Relaxed structures: NiCuAl3

In NiCuAl3, every Ni atom was replaced by Co, Ag or Pt. Each began in the structure of NiCuAl3, and the atoms and the lattice relaxed within its symmetry.

NiCuAl3 (P3m1), relaxed in LDA (VASP):
{"group": "P3m1", "cell": {"a": 4.028, "c": 4.843}, "sites": [["Al", "1a", 0, 0, 0.6381], ["Al", "1b", "1/3", "2/3", 0.0283], ["Al", "1c", "2/3", "1/3", 0.3468], ["Cu", "1c", "2/3", "1/3", 0.8474], ["Ni", "1a", 0, 0, 0.1394]]}

NiCuAl3 (P3m1), relaxed in PW91 (SIESTA):
{"group": "P3m1", "cell": {"a": 4.116, "c": 4.942}, "sites": [["Al", "1a", 0, 0, 0.6364], ["Al", "1b", "1/3", "2/3", 0.0329], ["Al", "1c", "2/3", "1/3", 0.3466], ["Cu", "1c", "2/3", "1/3", 0.845], ["Ni", "1a", 0, 0, 0.1392]]}

CoCuAl3 (P3m1), relaxed in LDA (VASP):
{"group": "P3m1", "cell": {"a": 4.006, "c": 4.855}, "sites": [["Al", "1a", 0, 0, 0.6347], ["Al", "1b", "1/3", "2/3", 0.0411], ["Al", "1c", "2/3", "1/3", 0.3426], ["Co", "1a", 0, 0, 0.1346], ["Cu", "1c", "2/3", "1/3", 0.847]]}

CoCuAl3 (P3m1), relaxed in r2SCAN (our DFT code):
{"group": "P3m1", "cell": {"a": 4.043, "c": 4.896}, "sites": [["Al", "1a", 0, 0, 0.6341], ["Al", "1b", "1/3", "2/3", 0.0431], ["Al", "1c", "2/3", "1/3", 0.3419], ["Co", "1a", 0, 0, 0.1345], ["Cu", "1c", "2/3", "1/3", 0.8463]]}

CoCuAl3 (P3m1), relaxed in PW91 (SIESTA):
{"group": "P3m1", "cell": {"a": 4.094, "c": 4.952}, "sites": [["Al", "1a", 0, 0, 0.6328], ["Al", "1b", "1/3", "2/3", 0.0455], ["Al", "1c", "2/3", "1/3", 0.3427], ["Co", "1a", 0, 0, 0.1343], ["Cu", "1c", "2/3", "1/3", 0.8447]]}

AgCuAl3 (P3m1), relaxed in LDA (VASP):
{"group": "P3m1", "cell": {"a": 4.182, "c": 5.147}, "sites": [["Ag", "1a", 0, 0, 0.1704], ["Al", "1a", 0, 0, 0.6598], ["Al", "1b", "1/3", "2/3", 0.9626], ["Al", "1c", "2/3", "1/3", 0.3667], ["Cu", "1c", "2/3", "1/3", 0.8406]]}

AgCuAl3 (P3m1), relaxed in PW91 (SIESTA):
{"group": "P3m1", "cell": {"a": 4.282, "c": 5.301}, "sites": [["Ag", "1a", 0, 0, 0.1714], ["Al", "1a", 0, 0, 0.6596], ["Al", "1b", "1/3", "2/3", 0.9537], ["Al", "1c", "2/3", "1/3", 0.3707], ["Cu", "1c", "2/3", "1/3", 0.8446]]}

PtCuAl3 (P3m1), relaxed in LDA (VASP):
{"group": "P3m1", "cell": {"a": 4.17, "c": 4.998}, "sites": [["Al", "1a", 0, 0, 0.6434], ["Al", "1b", "1/3", "2/3", 0.0117], ["Al", "1c", "2/3", "1/3", 0.3555], ["Cu", "1c", "2/3", "1/3", 0.8413], ["Pt", "1a", 0, 0, 0.1481]]}

PtCuAl3 (P3m1), relaxed in PW91 (SIESTA):
{"group": "P3m1", "cell": {"a": 4.254, "c": 5.104}, "sites": [["Al", "1a", 0, 0, 0.643], ["Al", "1b", "1/3", "2/3", 0.015], ["Al", "1c", "2/3", "1/3", 0.3551], ["Cu", "1c", "2/3", "1/3", 0.8385], ["Pt", "1a", 0, 0, 0.1484]]}

PtCuAl3 (P3m1), held on the lattice of NiCuAl3, relaxed in PBEsol (our DFT code):
{"group": "P3m1", "cell": {"a": 4.061, "c": 4.881}, "sites": [["Al", "1a", 0, 0, 0.6452], ["Al", "1b", "1/3", "2/3", 0.9982], ["Al", "1c", "2/3", "1/3", 0.3602], ["Cu", "1c", "2/3", "1/3", 0.8445], ["Pt", "1a", 0, 0, 0.1519]]}

PtCuAl3 (P3m1), held on the lattice of NiCuAl3, relaxed in LDA (VASP):
{"group": "P3m1", "cell": {"a": 4.028, "c": 4.843}, "sites": [["Al", "1a", 0, 0, 0.6461], ["Al", "1b", "1/3", "2/3", 0.9955], ["Al", "1c", "2/3", "1/3", 0.3611], ["Cu", "1c", "2/3", "1/3", 0.8446], ["Pt", "1a", 0, 0, 0.1528]]}

PtCuAl3 (P3m1), held on the lattice of NiCuAl3, relaxed in r2SCAN (our DFT code):
{"group": "P3m1", "cell": {"a": 4.066, "c": 4.884}, "sites": [["Al", "1a", 0, 0, 0.6459], ["Al", "1b", "1/3", "2/3", 0.9993], ["Al", "1c", "2/3", "1/3", 0.3589], ["Cu", "1c", "2/3", "1/3", 0.8428], ["Pt", "1a", 0, 0, 0.1532]]}

PtCuAl3 (P3m1), held on the lattice of NiCuAl3, relaxed in PW91 (SIESTA):
{"group": "P3m1", "cell": {"a": 4.116, "c": 4.942}, "sites": [["Al", "1a", 0, 0, 0.6451], ["Al", "1b", "1/3", "2/3", 0.0012], ["Al", "1c", "2/3", "1/3", 0.3597], ["Cu", "1c", "2/3", "1/3", 0.8419], ["Pt", "1a", 0, 0, 0.152]]}
